Computed properties of Fe12Co3Ni (Pm-3m)

This crystal was modelled from Fe3Co (Fm-3m) by replacing 25% of the Co by Ni in an ordered pattern.

How was it computed?
PBEsol: plane-wave DFT (VASP), gave the structure
HSE06: hybrid DFT (our DFT code), at the PBEsol geometry

Computing times, on virtual CPUs of a shared AMD EPYC server
Method | k-points | One run
PBEsol (VASP) | 6×6×6 | not given
r2SCAN (our DFT code) | 6×6×6 | 72 s on 2 CPUs
HSE06 (our DFT code) | 6×6×6 | 1.7 min on 16 CPUs
PBEsol+DMFT (w2dynamics) | 8×8×8 | not given
One run is the wall time to compute the 16-atom cell from scratch, at fixed geometry with those k-points, plus any analysis of its bands, orbitals and charges, which differs between methods. DMFT's k-points and times are for primitive cells, which can have fewer atoms, and one run covers its bands and all the iterations of its loop.

The orbital moments come from the runs for the magnetic anisotropy, which add spin-orbit coupling to each method's collinear density on a finer k-mesh than the one listed (in the first method, 8×8×8), with the spins along a cube axis. The element is Fe. Such a moment is a mean over its atoms, is positive along an atom's spin, and counts only what lies near the atom, in a way that differs between programs. In tests, PBEsol's were about right for Ni, but 25 to 40% below the measured ones for Fe and Co. HSE06 tends to make a metal's bands too wide and its moments too large, so a GGA is often nearer to measurement. The spins were started parallel, and another order may lie lower.

Where are the atoms?
The crystal is cubic (Pm-3m). Its primitive cell in POSCAR format:
Fe12Co3Ni
1.0
-3.9634 3.9634 0
-3.9634 -3.9634 0
0 0 5.6051
Fe Ni Co
12 1 3
Direct
0 0 0
0 0.5 0.5
0.5 0 0.5
0.5 0.5 0
0.2488 0.2488 0.2488
0.2488 0.7512 0.7512
0.7512 0.2488 0.7512
0.7512 0.7512 0.2488
0.7512 0.7512 0.7512
0.7512 0.2488 0.2488
0.2488 0.7512 0.2488
0.2488 0.2488 0.7512
0.5 0.5 0.5
0.5 0 0
0 0.5 0
0 0 0.5

What is known of its stability?
At 0 K, PBEsol in our DFT code finds no imaginary vibration at the zone centre.

What does the calculation predict?
Property | PBEsol | HSE06
Formation energy (eV/atom) | 0.002 | n/a
Spin moment per atom (μB) | 2.22 | 2.48
Volume per atom (Å³) | 11.01 | n/a
Orbital moment of the most magnetic element (μB) | 0.046 | n/a

It has no band gap in PBEsol, and the states at the Fermi level are mainly Fe d. It has none in HSE06 either. Dynamical mean-field theory (PBEsol+DMFT in w2dynamics; U = 7.3 eV and J = 0.88 eV on Co d; U = 6.6 eV and J = 0.82 eV on Fe d; U = 8.5 eV and J = 0.93 eV on Ni d) describes the paramagnet at 600 K. Such results depend on U and J. The paramagnet is a bad metal, in which d electrons of Fe scatter too strongly to form quasiparticles, so it has no mass enhancement. It has unscreened d moments of up to 2.0 μB.